Relaxed structures: TaAs

In TaAs, every As atom was replaced by Si, P or Ge. Each began in the structure of TaAs, and the atoms and the lattice relaxed within its symmetry.

TaSi (I41md), unstable to distortion according to a learned potential, relaxed in PBE (VASP):
{"group": "I4_1md", "cell": {"a": 3.413, "c": 11.758}, "sites": [["Si", "4a", 0, 0, 0.9161], ["Ta", "4a", 0, 0, 0.5013]]}

TaGe (I41md), unstable to distortion according to a learned potential, relaxed in PBE (VASP):
{"group": "I4_1md", "cell": {"a": 3.477, "c": 11.984}, "sites": [["Ge", "4a", 0, 0, 0.9158], ["Ta", "4a", 0, 0, 0.5016]]}

TaP (I41md), held on the lattice of TaAs, relaxed in PBE (VASP):
{"group": "I4_1md", "cell": {"a": 3.465, "c": 11.751}, "sites": [["P", "4a", 0, 0, 0.9172], ["Ta", "4a", 0, 0, 0.5002]]}
